Relaxed structures from a DFT study of interstitial Mo in Dy2O3 (Ia-3)

They can include metastable forms and reference structures, such as a clean host or a free molecule. Learned potentials proposed many of the starting structures, and made any amorphous part.

A periodic cell (Dy32MoO48, charge +6), relaxed in r2SCAN:
81
Lattice="0 0 -10.5989 0 10.5989 0 10.5989 0 0" pbc="T T T"
Dy 5.286 5.32 -10.593
Dy 7.902 7.611 -10.573
Dy 2.696 8.303 -10.572
Dy 5.312 10.594 -10.594
O 3.802 1.385 -9.555
O 6.794 3.929 -9.555
O 1.531 6.728 -9.532
O 9.065 9.186 -9.527
O 9.444 1.401 -9.21
O 1.155 3.915 -9.212
O 6.35 6.774 -9.179
O 4.249 9.14 -9.179
O 6.667 1.029 -9.1
O 3.931 4.286 -9.1
O 9.268 6.27 -9.015
O 1.331 9.64 -9.015
Dy 5.297 2.657 -8.341
Dy -0.001 7.955 -8.323
Dy 10.597 2.661 -8.062
Dy 7.555 5.333 -7.996
Dy 2.405 5.447 -8.037
Dy 8.193 10.47 -8.032
Dy 3.044 10.577 -7.995
Dy 5.297 7.956 -7.593
O 3.941 6.364 -6.752
O 6.654 9.55 -6.753
O 4.326 1.46 -6.699
O 6.263 3.857 -6.7
O 1.088 6.855 -6.686
O 9.509 9.054 -6.686
O 1.155 1.42 -6.578
O 9.43 3.887 -6.581
O 6.838 6.667 -6.34
O 3.757 9.244 -6.339
O 9.323 1.462 -5.77
O 1.269 3.846 -5.786
Dy 3.01 2.323 -5.297
Dy 7.582 2.993 -5.301
Dy 5.314 5.406 -5.257
Dy 10.507 5.705 -5.345
Dy 2.716 7.627 -5.251
Dy 7.879 8.286 -5.252
Dy 0.094 10.202 -5.347
Dy 5.279 10.507 -5.257
Mo 10.598 2.653 -5.194
O 6.719 1.348 -4.264
O 3.875 3.968 -4.262
O 9.024 6.671 -4.151
O 1.573 9.24 -4.149
O 0.911 1.66 -3.951
O 9.689 3.656 -3.954
O 4.248 6.817 -3.891
O 6.348 9.098 -3.891
O 3.866 1.083 -3.772
O 6.732 4.235 -3.773
O 1.301 6.37 -3.82
O 9.296 9.54 -3.82
Dy 5.299 2.657 -2.906
Dy 0 7.957 -2.863
Dy 2.977 5.332 -2.634
Dy 7.621 10.585 -2.636
Dy 8.226 5.351 -2.524
Dy 2.37 10.563 -2.525
Dy 5.296 7.958 -2.275
Dy 0 2.658 -1.99
O 6.663 6.351 -1.47
O 3.933 9.566 -1.469
O 9.213 1.036 -1.445
O 6.338 1.472 -1.378
O 4.261 3.844 -1.378
O 1.385 4.279 -1.447
O 9.527 6.822 -1.308
O 1.07 9.093 -1.307
O 1.475 1.37 -0.989
O 9.123 3.944 -0.991
O 3.789 6.686 -1.026
O 6.809 9.227 -1.027
Dy 7.863 2.295 -0.015
Dy 2.736 3.021 -0.014
Dy 0.033 5.4 -0.012
Dy 10.565 10.514 -0.009

A periodic cell (Dy32MoO48, charge +5, atomic moments summing to 1 μB), relaxed in r2SCAN:
81
Lattice="0 0 -10.5989 0 10.5989 0 10.5989 0 0" pbc="T T T"
Dy 5.396 10.563 -10.568
Dy 10.25 5.251 -10.497
O 1.634 6.588 -9.65
O 3.915 1.356 -9.453
O 6.857 3.903 -9.527
O 9.108 9.271 -9.536
O 1.354 3.937 -9.383
O 9.637 1.55 -9.267
O 3.868 4.714 -9.314
O 6.378 6.77 -9.298
O 4.284 9.12 -9.219
O 6.726 1.06 -9.065
O 1.389 9.573 -9.132
O 9.23 6.436 -9.028
Dy 5.427 2.573 -8.224
Dy 10.584 8.042 -8.24
Dy 8.318 0.013 -7.915
Dy 7.624 5.329 -7.891
Dy 3.026 10.561 -7.878
Dy 0.01 2.606 -7.584
Dy 2.316 5.303 -7.625
Dy 5.338 7.944 -7.623
O 1.396 1.033 -6.801
O 9.256 4.249 -6.845
O 6.7 9.557 -6.81
O 4.295 1.487 -6.676
O 6.374 3.818 -6.665
O 3.973 6.324 -6.736
O 1.08 6.819 -6.711
O 9.577 9.117 -6.671
O 9.153 1.407 -6.356
O 6.828 6.69 -6.35
O 1.474 3.893 -6.277
O 3.853 9.209 -6.343
Dy 2.67 2.252 -5.306
Dy 7.968 2.988 -5.299
Dy 5.407 5.321 -5.294
Dy 10.532 5.321 -5.312
Dy 2.67 7.674 -5.304
Dy 7.968 8.307 -5.299
Dy 0.009 10.595 -5.289
Dy 5.328 10.593 -5.314
O 6.783 1.405 -4.25
O 3.865 3.893 -4.334
O 9.111 6.688 -4.254
O 1.487 9.21 -4.265
O 1.047 1.489 -3.929
O 9.565 3.822 -3.94
O 1.369 6.326 -3.874
O 4.259 6.817 -3.898
O 6.359 9.116 -3.934
O 3.942 1.036 -3.805
O 6.681 4.25 -3.76
O 9.239 9.557 -3.795
Dy 5.33 2.609 -3.022
Dy 3.025 5.302 -2.982
Dy 0.002 7.943 -2.98
Dy 7.62 0.012 -2.691
Dy 8.309 5.329 -2.71
Dy 2.314 10.562 -2.728
Dy 10.512 2.575 -2.383
Dy 5.353 8.039 -2.369
O 6.702 6.433 -1.576
O 9.211 1.061 -1.539
O 3.951 9.572 -1.472
O 1.056 9.124 -1.388
O 6.294 1.547 -1.341
O 1.458 4.72 -1.306
O 9.556 6.773 -1.309
O 1.424 1.358 -1.152
O 3.975 3.926 -1.236
O 9.076 3.899 -1.078
O 6.827 9.271 -1.07
O 3.705 6.587 -0.958
Dy 5.683 5.254 -0.109
Dy 7.963 2.258 -0.006
Dy 2.672 2.551 -0.003
Mo 2.661 5.291 -0.012
Dy 7.969 7.713 -0.006
Dy 2.667 8.496 -0.004
Dy 10.543 10.564 -0.036

A periodic cell (Dy64MoO96, charge +5, atomic moments summing to 1 μB), relaxed in r2SCAN:
161
Lattice="-10.5989 -10.5989 0 -10.5989 0 -10.5989 0 -10.5989 -10.5989" pbc="T T T"
O -12.094 -11.954 -20.127
O -14.847 -14.38 -19.819
O -17.253 -16.931 -19.702
Dy -13.619 -15.889 -18.522
Dy -12.896 -10.582 -18.518
Dy -15.894 -13.237 -18.2
Dy -10.589 -7.936 -18.216
O -17.262 -14.838 -17.373
O -14.523 -11.633 -17.383
O -9.222 -9.559 -17.413
O -16.931 -19.705 -17.289
O -14.842 -17.383 -17.267
O -11.634 -12.094 -17.268
O -19.7 -17.253 -16.932
O -14.399 -14.517 -16.931
O -12.088 -9.218 -16.934
Dy -13.249 -18.203 -15.898
Dy -15.85 -15.892 -15.944
Dy -10.648 -15.892 -15.852
Dy -18.573 -13.553 -15.941
Dy -13.249 -12.893 -15.898
Dy -10.602 -10.584 -15.906
Dy -7.956 -8.31 -15.949
O -17.354 -17.309 -14.913
O -12.098 -14.517 -14.866
O -9.1 -11.964 -14.873
O -14.41 -9.218 -14.862
O -14.424 -19.795 -14.837
O -11.656 -17.383 -14.53
O -16.956 -14.397 -14.502
O -14.863 -12.094 -14.528
O -9.558 -9.097 -14.544
O -11.644 -6.783 -14.535
O -14.546 -16.941 -14.368
O -19.841 -14.879 -14.44
O -9.236 -14.838 -14.424
O -11.974 -11.632 -14.413
O -6.674 -9.551 -14.422
Dy -15.882 -18.596 -13.624
Dy -18.179 -15.896 -13.574
Dy -10.604 -13.237 -13.596
Dy -12.879 -15.889 -13.274
Dy -13.601 -10.583 -13.278
Dy -8.28 -10.642 -13.309
Dy -2.99 -10.592 -13.259
Dy -12.938 -5.275 -13.282
Dy -15.854 -13.169 -12.954
Dy -10.716 -8.041 -12.992
Dy -10.599 -18.535 -12.898
Dy -5.306 -13.23 -12.912
O -14.517 -14.795 -12.177
O -11.99 -20.139 -12.083
O -9.245 -16.931 -12.094
O -17.278 -11.673 -12.097
O -6.665 -11.591 -12.07
O -11.99 -9.553 -12.138
O -11.65 -14.38 -11.977
O -20.171 -12.077 -11.965
O -9.546 -12.087 -11.988
O -14.857 -9.099 -11.975
O -4.321 -9.044 -11.93
O -9.149 -5.902 -11.89
O -11.646 -3.846 -11.896
O -9.185 -9.234 -11.755
O -6.636 -6.688 -11.83
O -6.791 -14.502 -11.651
O -14.404 -11.954 -11.669
O -12.093 -6.714 -11.695
O -12.142 -17.245 -11.627
O -3.789 -11.938 -11.64
O -17.513 -14.624 -11.546
Dy -15.527 -15.96 -10.703
Dy -10.622 -21.168 -10.602
Dy -7.949 -18.198 -10.599
Dy -10.593 -15.879 -10.588
Dy -5.305 -15.879 -10.609
Dy -13.206 -13.536 -10.614
Dy -7.949 -12.902 -10.599
Dy -18.548 -12.703 -10.599
Dy -10.648 -10.656 -10.624
Dy -5.25 -10.656 -10.573
Dy -15.876 -10.569 -10.595
Dy -13.284 -8.309 -10.597
Dy -2.615 -8.308 -10.6
Dy -7.949 -8.056 -10.599
Mo -7.951 -5.317 -10.6
Dy -13.291 -2.937 -10.584
Dy -10.972 -5.362 -10.493
O -8.984 -4.024 -9.651
O -12.109 -11.939 -9.557
O -17.384 -9.225 -9.562
O -14.355 -6.646 -9.571
O -9.108 -14.502 -9.546
O -3.806 -6.713 -9.503
O -6.713 -9.233 -9.442
O -9.265 -6.686 -9.37
O -14.852 -14.445 -9.301
O -11.578 -9.044 -9.267
O -6.752 -5.904 -9.309
O -9.548 -17.371 -9.224
O -16.925 -12.077 -9.233
O -6.352 -12.087 -9.21
O -1.042 -9.099 -9.223
O -11.979 -14.812 -9.101
O -9.233 -11.591 -9.128
O -3.908 -9.553 -9.059
O -14.507 -9.541 -9.114
O -9.22 -1.075 -9.101
O -11.981 -4.195 -9.02
Dy -10.592 -13.231 -8.286
Dy -15.898 -7.936 -8.299
Dy -5.182 -8.041 -8.206
Dy -10.643 -2.57 -8.243
Dy -8.276 -15.887 -7.957
Dy -18.182 -10.579 -7.937
Dy -12.908 -10.592 -7.939
Dy -7.618 -10.641 -7.888
Dy -2.961 -5.276 -7.915
Dy -10.615 -7.997 -7.573
Dy -8.318 -5.297 -7.624
Dy -5.288 -2.653 -7.626
O -14.521 -11.645 -6.819
O -9.225 -9.552 -6.776
O -11.951 -6.342 -6.83
O -1.377 -6.344 -6.806
O -6.656 -4.28 -6.758
O -9.555 -14.376 -6.682
O -11.649 -12.073 -6.668
O -6.34 -9.097 -6.653
O -4.255 -6.783 -6.663
O -9.541 -3.798 -6.696
O -12.073 -9.196 -6.36
O -3.795 -3.914 -6.365
O -6.768 -1.388 -6.36
O -6.799 -11.964 -6.325
O -9.144 -6.71 -6.285
Dy -10.63 -15.88 -5.35
Dy -13.249 -12.897 -5.3
Dy -15.891 -10.608 -5.322
Dy -10.606 -10.608 -5.277
Dy -5.297 -10.585 -5.291
Dy -2.65 -7.61 -5.299
Dy -7.924 -2.954 -5.257
Dy -7.942 -8.31 -5.248
Dy -5.268 -5.281 -5.249
O -6.797 -6.654 -4.265
O -9.131 -11.986 -4.239
O -1.504 -3.914 -4.234
O -9.567 -9.106 -3.908
O -6.343 -3.778 -3.916
O -4.25 -1.474 -3.931
O -11.976 -11.645 -3.779
O -6.676 -9.558 -3.784
O -3.922 -6.344 -3.793
Dy -10.611 -13.252 -2.973
Dy -5.309 -7.936 -2.981
Dy -8.315 -10.579 -2.661
Dy -7.622 -5.287 -2.642
O -3.919 -4.213 -1.498
O -6.351 -6.772 -1.375
O -9.114 -9.225 -1.037

A periodic cell (Dy32MoO48, charge +5, atomic moments summing to 0.9 μB), relaxed in r2SCAN:
81
Lattice="0 0 -10.5989 0 10.5989 0 10.5989 0 0" pbc="T T T"
Dy 7.894 2.37 -10.565
Dy 5.281 5.323 -10.559
Dy 7.929 7.586 -10.56
Dy 2.656 8.27 -10.557
Dy 2.695 3.031 -10.528
Dy 0.006 5.355 -10.514
Dy 0.091 10.581 -10.479
Dy 5.253 10.597 -10.541
O 6.806 3.928 -9.573
O 9.087 9.263 -9.586
O 3.792 1.389 -9.539
O 1.493 6.691 -9.491
O 9.512 1.505 -9.201
O 1.043 3.812 -9.177
O 6.327 6.801 -9.2
O 4.226 9.112 -9.194
O 6.671 1.064 -9.095
O 3.914 4.275 -9.086
O 9.207 6.356 -9.07
O 1.346 9.597 -9.036
Dy 5.273 2.67 -8.308
Dy 10.577 7.905 -8.312
Dy 3.048 0.025 -7.964
Dy 7.569 5.355 -7.968
Dy 8.248 10.554 -8.01
Dy 2.33 5.322 -7.922
Dy 0.041 2.708 -7.609
Dy 5.282 7.957 -7.606
O 1.422 1.088 -6.826
O 9.177 4.224 -6.763
O 3.911 6.386 -6.775
O 6.654 9.581 -6.774
O 6.201 3.922 -6.742
O 9.507 9.072 -6.725
O 4.292 1.524 -6.632
O 0.995 6.839 -6.607
O 1.482 3.95 -6.308
O 6.789 6.699 -6.321
O 3.762 9.265 -6.281
O 9.253 1.306 -5.941
Dy 0.416 10.176 -5.638
Dy 7.708 3.206 -5.426
Dy 2.711 2.346 -5.321
Dy 0.007 5.347 -5.337
Dy 5.24 5.369 -5.287
Dy 2.697 7.553 -5.254
Dy 7.908 8.284 -5.322
Dy 5.255 10.558 -5.301
O 7.194 1.356 -4.213
O 3.806 3.928 -4.224
O 9.099 6.683 -4.193
O 1.574 9.14 -4.154
O 0.742 1.348 -3.986
Mo 9.362 1.297 -4.043
O 9.518 3.35 -3.959
O 4.249 6.805 -3.886
O 6.335 9.101 -3.89
O 9.287 9.859 -3.947
O 3.915 1.084 -3.779
O 6.67 4.276 -3.835
O 1.337 6.284 -3.758
Dy 5.286 2.691 -2.925
Dy 0.04 7.883 -2.925
Dy 3.038 5.329 -2.613
Dy 8.242 5.325 -2.579
Dy 2.325 10.566 -2.577
Dy 7.397 10.42 -2.5
Dy 5.25 7.909 -2.253
O 9.193 1.211 -2.125
Dy 0.215 2.907 -2.131
O 6.678 6.315 -1.479
O 3.901 9.56 -1.465
O 6.365 1.435 -1.369
O 4.292 3.796 -1.354
O 1.477 4.413 -1.351
O 9.54 6.79 -1.345
O 1.017 9.128 -1.315
O 1.442 1.427 -1.051
O 9.186 3.912 -1.042
O 3.81 6.686 -1.003
O 6.701 9.151 -0.923

A periodic cell (Dy64MoO96, charge +5, atomic moments summing to 0.9 μB), relaxed in r2SCAN:
161
Lattice="-10.5989 -10.5989 0 -10.5989 0 -10.5989 0 -10.5989 -10.5989" pbc="T T T"
O -12.119 -11.97 -20.173
O -14.854 -14.406 -19.829
O -17.258 -16.945 -19.701
Dy -12.932 -10.665 -18.635
Dy -13.582 -15.896 -18.538
Dy -15.906 -13.262 -18.222
Dy -10.544 -7.908 -18.235
O -17.268 -14.841 -17.395
O -14.52 -11.638 -17.394
O -9.177 -9.526 -17.441
O -16.933 -19.677 -17.267
O -14.838 -17.381 -17.278
O -11.677 -12.133 -17.339
O -19.704 -17.272 -16.941
O -14.39 -14.512 -16.945
O -11.929 -9.304 -16.553
Dy -10.166 -11.042 -16.27
Dy -13.244 -18.22 -15.9
Dy -15.881 -15.903 -15.903
Dy -10.61 -15.898 -15.902
Dy -18.54 -13.592 -15.889
Dy -13.275 -12.922 -15.944
Dy -5.3 -10.612 -15.882
Dy -7.883 -8.269 -15.948
O -14.421 -19.837 -14.851
O -17.394 -17.272 -14.87
O -12.072 -14.428 -14.822
O -9.013 -12.052 -14.778
O -13.99 -9.248 -14.842
Mo -11.82 -9.311 -14.665
O -11.893 -11.34 -14.567
O -9.852 -9.258 -14.608
O -11.662 -7.258 -14.569
O -11.643 -17.377 -14.532
O -16.937 -14.392 -14.53
O -14.838 -12.107 -14.511
O -14.525 -16.947 -14.404
O -19.837 -14.913 -14.415
O -9.23 -14.871 -14.367
O -6.769 -9.528 -14.415
Dy -15.889 -18.552 -13.586
Dy -10.549 -13.314 -13.555
Dy -18.146 -15.868 -13.258
Dy -12.905 -15.907 -13.248
Dy -8.268 -10.641 -13.199
Dy -2.979 -10.606 -13.249
Dy -12.945 -5.28 -13.193
Dy -13.795 -10.784 -13.129
Dy -10.59 -18.553 -12.917
Dy -15.935 -13.307 -12.874
Dy -5.299 -13.246 -12.908
O -11.999 -9.402 -12.747
Dy -10.376 -7.704 -12.741
O -11.96 -20.152 -12.073
O -9.213 -16.961 -12.075
O -14.514 -14.867 -12.083
O -6.69 -11.651 -12.093
O -17.256 -11.645 -12.089
O -11.62 -14.406 -11.963
O -20.152 -12.099 -11.959
O -14.816 -9.173 -11.997
O -4.251 -9.11 -11.966
O -6.329 -6.791 -11.973
O -9.123 -6.187 -11.996
O -11.665 -3.822 -11.971
O -9.567 -12.077 -11.949
O -3.82 -11.981 -11.652
O -9.145 -9.177 -11.683
O -12.004 -6.699 -11.669
O -12.087 -17.271 -11.642
O -17.382 -14.515 -11.629
O -6.792 -14.537 -11.637
O -14.454 -12.047 -11.544
Dy -7.943 -18.218 -10.6
Dy -15.886 -15.903 -10.601
Dy -10.589 -15.914 -10.6
Dy -5.317 -15.882 -10.578
Dy -13.232 -13.63 -10.576
Dy -18.546 -12.906 -10.596
Dy -7.928 -12.94 -10.58
Dy -15.927 -10.611 -10.554
Dy -5.296 -10.606 -10.608
Dy -2.646 -8.29 -10.604
Dy -13.301 -8.236 -10.585
Dy -13.269 -2.989 -10.609
Dy -10.504 -10.646 -10.501
Dy -7.89 -7.569 -10.546
Dy -10.587 -5.241 -10.537
O -12.067 -11.958 -9.595
O -17.368 -9.215 -9.56
O -6.813 -9.235 -9.558
O -14.376 -6.668 -9.582
O -3.809 -6.681 -9.562
O -9.096 -14.529 -9.533
O -9.096 -3.915 -9.534
O -11.652 -9.084 -9.345
O -9.543 -17.407 -9.209
O -14.856 -14.402 -9.216
O -16.946 -12.094 -9.219
O -6.357 -12.102 -9.222
O -9.551 -6.786 -9.224
O -11.962 -14.861 -9.086
O -9.226 -11.632 -9.096
O -3.931 -9.574 -9.102
O -14.513 -9.527 -9.121
O -1.073 -9.127 -9.119
O -6.68 -6.333 -9.102
O -11.986 -4.251 -9.11
O -9.238 -1.031 -9.053
Dy -10.608 -13.265 -8.279
Dy -5.322 -7.959 -8.335
Dy -15.883 -7.934 -8.282
Dy -10.6 -2.691 -8.346
Dy -8.26 -15.89 -7.959
Dy -18.149 -10.59 -8
Dy -12.918 -10.602 -7.955
Dy -3.019 -5.262 -8.001
Dy -7.595 -10.591 -7.936
Dy -8.287 -5.295 -7.938
Dy -10.595 -7.945 -7.616
Dy -5.299 -2.643 -7.609
O -14.541 -11.638 -6.793
O -9.213 -9.544 -6.803
O -4.39 -6.717 -6.75
O -1.411 -6.403 -6.785
O -11.962 -6.338 -6.799
O -6.678 -4.24 -6.796
O -9.572 -14.425 -6.657
O -11.655 -12.104 -6.683
O -6.3 -9.114 -6.662
O -9.567 -3.733 -6.644
O -12.089 -9.233 -6.383
O -6.773 -11.961 -6.318
O -9.102 -6.655 -6.336
O -3.807 -3.934 -6.343
O -6.862 -1.354 -6.33
Dy -10.56 -15.865 -5.356
Dy -2.87 -7.401 -5.444
Dy -13.249 -12.923 -5.299
Dy -10.593 -10.606 -5.302
Dy -5.326 -10.64 -5.342
Dy -7.94 -8.281 -5.298
Dy -5.357 -5.246 -5.306
Dy -7.894 -3.055 -5.281
O -9.097 -11.991 -4.244
O -6.775 -6.68 -4.23
O -1.51 -4.042 -4.244
O -9.515 -9.112 -3.93
O -3.911 -6.339 -3.856
O -6.34 -3.823 -3.902
O -4.262 -1.506 -3.932
O -11.965 -11.685 -3.805
O -6.562 -9.548 -3.788
Dy -10.593 -13.261 -2.981
Dy -5.302 -7.912 -2.951
Dy -8.271 -10.606 -2.651
Dy -7.61 -5.32 -2.628
O -3.926 -4.282 -1.51
O -6.308 -6.821 -1.368
O -9.091 -9.238 -1.04
Dy -10.581 -10.589 -0.006

A periodic cell (Dy32MoO48, charge +6), relaxed in HSE06:
81
Lattice="0 0 -10.5989 0 10.5989 0 10.5989 0 0" pbc="T T T"
Dy 7.909 7.548 -10.572
O 3.193 1.347 -9.468
O 6.782 3.937 -9.54
O 1.509 6.691 -9.511
O 9.055 9.152 -9.486
Mo 1.252 1.251 -9.354
O 9.945 1.314 -9.334
O 1.14 3.189 -9.256
O 1.271 9.943 -9.289
O 3.901 4.225 -9.185
O 6.34 6.816 -9.209
O 4.224 9.143 -9.178
O 6.691 1.094 -9.096
O 9.263 6.274 -9.082
Dy 5.324 2.704 -8.228
Dy 10.543 7.861 -8.237
Dy 2.376 5.325 -7.9
Dy 7.564 5.328 -7.933
Dy 8.281 10.556 -7.898
Dy 3.169 10.389 -7.718
Dy 5.358 7.912 -7.566
O 1.351 1.141 -7.415
Dy 10.389 2.888 -7.437
O 3.934 6.307 -6.811
O 6.707 9.564 -6.796
O 4.225 1.42 -6.702
O 6.306 3.794 -6.669
O 9.13 4.406 -6.684
O 1.064 6.783 -6.667
O 9.588 9.121 -6.634
O 9.145 1.427 -6.381
O 1.419 3.902 -6.38
O 6.802 6.69 -6.325
O 3.92 9.13 -6.199
Dy 2.704 2.377 -5.28
Dy 5.33 5.331 -5.274
Dy 2.671 7.564 -5.277
Dy 7.953 8.271 -5.274
Dy 5.366 10.597 -5.257
Dy 7.912 3.038 -5.247
Dy 10.596 5.348 -5.238
Dy 10.516 10.592 -5.208
O 6.815 1.395 -4.264
O 3.793 3.935 -4.298
O 1.522 9.263 -4.331
O 9.111 6.69 -4.22
O 1.093 1.509 -3.914
O 9.563 3.808 -3.897
O 4.279 6.803 -3.915
O 6.384 9.112 -3.914
O 3.937 1.065 -3.822
O 6.689 4.28 -3.802
O 1.394 6.34 -3.789
O 9.268 9.612 -3.731
Dy 0.032 7.909 -3.057
Dy 5.327 2.672 -3.041
Dy 7.547 0.032 -2.695
Dy 8.27 5.331 -2.652
Dy 3.038 5.359 -2.693
Dy 2.366 10.544 -2.743
Dy 10.556 2.707 -2.323
Dy 5.33 7.953 -2.333
O 9.152 1.119 -1.55
O 4.406 3.921 -1.474
O 1.427 4.224 -1.46
O 6.69 6.385 -1.493
O 1.118 9.054 -1.452
O 3.969 9.589 -1.483
O 6.272 1.523 -1.341
O 9.611 6.872 -1.336
O 9.121 3.97 -1.016
O 3.808 6.707 -1.041
O 6.871 9.269 -0.993
O 1.315 1.27 -0.662
Dy 10.155 10.156 -0.449
Dy 2.888 3.167 -0.216
Dy 7.86 2.367 -0.061
Dy 10.592 5.396 -0.088
Dy 5.348 5.367 -0.007
Dy 2.706 8.282 -0.048
Dy 5.393 10.517 -0.011

A periodic cell (Dy32MoO48, charge +5, net moment 1 μB), relaxed in HSE06:
81
Lattice="0 0 -10.5989 0 10.5989 0 10.5989 0 0" pbc="T T T"
Dy 7.898 2.373 -10.569
Dy 5.279 5.325 -10.558
Dy 7.93 7.581 -10.561
Dy 2.65 8.277 -10.56
Dy 2.695 3.03 -10.526
Dy 0.005 5.351 -10.515
Dy 0.089 10.592 -10.478
Dy 5.259 10.594 -10.543
O 6.811 3.931 -9.573
O 9.083 9.268 -9.594
O 3.795 1.386 -9.543
O 1.495 6.692 -9.492
O 9.51 1.511 -9.199
O 1.04 3.808 -9.178
O 6.324 6.807 -9.197
O 4.224 9.109 -9.194
O 6.671 1.066 -9.092
O 3.915 4.278 -9.079
O 9.209 6.352 -9.07
O 1.343 9.602 -9.026
Dy 5.273 2.669 -8.309
Dy 10.573 7.909 -8.316
Dy 3.051 0.029 -7.96
Dy 7.571 5.355 -7.964
Dy 8.247 10.554 -8.007
Dy 2.322 5.323 -7.919
Dy 0.039 2.705 -7.605
Dy 5.281 7.963 -7.598
O 1.417 1.09 -6.826
O 9.174 4.217 -6.764
O 3.91 6.385 -6.778
O 6.651 9.591 -6.77
O 6.202 3.913 -6.743
O 9.502 9.072 -6.726
O 4.296 1.529 -6.626
O 0.989 6.851 -6.605
O 1.478 3.954 -6.3
O 6.795 6.7 -6.318
O 3.75 9.27 -6.274
O 9.255 1.295 -5.915
Dy 0.418 10.17 -5.644
Dy 7.708 3.184 -5.434
Dy 2.701 2.346 -5.317
Dy 10.594 5.348 -5.333
Dy 5.247 5.365 -5.289
Dy 7.911 8.29 -5.317
Dy 5.256 10.564 -5.289
Dy 2.693 7.551 -5.25
O 7.209 1.345 -4.207
O 3.807 3.927 -4.226
O 9.091 6.683 -4.194
O 1.574 9.144 -4.152
O 0.724 1.349 -3.996
Mo 9.366 1.3 -4.043
O 9.511 3.335 -3.965
O 4.253 6.803 -3.888
O 6.338 9.098 -3.886
O 9.301 9.876 -3.948
O 3.912 1.085 -3.773
O 6.675 4.268 -3.838
O 1.332 6.278 -3.755
Dy 5.296 2.684 -2.929
Dy 0.034 7.893 -2.928
Dy 3.04 5.326 -2.616
Dy 8.243 5.318 -2.585
Dy 2.32 10.571 -2.58
Dy 7.416 10.41 -2.499
Dy 5.247 7.91 -2.252
O 9.203 1.215 -2.151
Dy 0.227 2.915 -2.149
O 6.674 6.311 -1.484
O 3.901 9.565 -1.469
O 6.376 1.431 -1.371
O 4.297 3.789 -1.352
O 1.481 4.414 -1.353
O 9.541 6.79 -1.346
O 1.007 9.133 -1.315
O 1.442 1.433 -1.055
O 9.19 3.906 -1.05
O 3.803 6.686 -1.001
O 6.708 9.148 -0.925

A periodic cell (Dy32MoO48, charge +4, net moment 2 μB), relaxed in HSE06:
81
Lattice="0 0 -10.5989 0 10.5989 0 10.5989 0 0" pbc="T T T"
Dy 10.537 0.056 -10.597
O 3.829 1.37 -9.619
O 6.793 3.938 -9.567
O 9.064 9.268 -9.524
O 1.803 6.767 -9.305
O 6.413 6.828 -9.255
O 9.533 1.542 -9.208
O 1.081 3.822 -9.219
O 3.998 8.826 -9.163
O 6.656 1.017 -9.129
O 3.966 4.207 -9.083
O 9.264 6.315 -9.124
O 1.412 9.368 -8.929
Dy 5.359 2.641 -8.299
Dy 10.327 7.986 -8.239
Dy 2.898 0.295 -7.983
Dy 7.625 5.273 -7.973
Dy 8.262 0.08 -7.919
Dy 2.392 5.056 -7.911
Mo 2.643 7.976 -7.946
Dy 5.557 7.967 -7.653
Dy 10.529 2.711 -7.594
O 3.872 6.585 -6.966
O 1.322 1.144 -6.81
O 9.231 4.335 -6.763
O 6.624 9.637 -6.769
O 4.208 1.531 -6.675
O 6.354 3.812 -6.683
O 1.29 7.139 -6.729
O 9.472 9.124 -6.637
O 3.49 9.185 -6.585
O 6.821 6.684 -6.37
O 9.095 1.416 -6.325
O 1.461 3.983 -6.274
Dy 10.582 0.037 -5.287
Dy 5.3 0.092 -5.267
Dy 7.952 3.026 -5.288
Dy 5.35 5.297 -5.293
Dy 2.617 2.346 -5.249
Dy 10.56 5.315 -5.23
Dy 7.911 8.328 -5.238
Dy 2.693 7.68 -5.004
O 6.764 1.398 -4.278
O 3.822 3.957 -4.305
O 9.082 6.711 -4.239
O 1.508 9.287 -4.188
O 1.02 1.524 -3.913
O 9.573 3.857 -3.92
O 4.331 6.775 -3.922
O 6.277 9.153 -3.935
O 3.908 1.085 -3.793
O 6.67 4.299 -3.819
O 1.367 6.396 -3.785
O 9.202 9.595 -3.809
Dy 5.299 2.685 -2.996
Dy 10.542 8.003 -2.986
Dy 7.596 0.031 -2.656
Dy 3.002 5.258 -2.667
Dy 2.287 0.094 -2.627
Dy 8.289 5.321 -2.637
Dy 10.586 2.665 -2.296
Dy 5.345 7.948 -2.309
O 9.217 1.052 -1.474
O 1.38 4.268 -1.502
O 6.684 6.356 -1.484
O 3.922 9.555 -1.51
O 6.313 1.495 -1.374
O 4.266 3.828 -1.381
O 9.609 6.798 -1.359
O 0.958 9.176 -1.371
O 3.78 6.664 -1.105
O 6.805 9.239 -1.054
O 1.466 1.394 -0.989
O 9.122 3.955 -1.016
Dy 2.597 8.273 -0.288
Dy 5.327 0.036 -0.062
Dy 7.975 7.623 -0.056
Dy 7.935 2.325 -0.006
Dy 2.67 3.005 -0.045
Dy 5.305 5.314 -0.007
Dy 10.586 5.258 -0.027
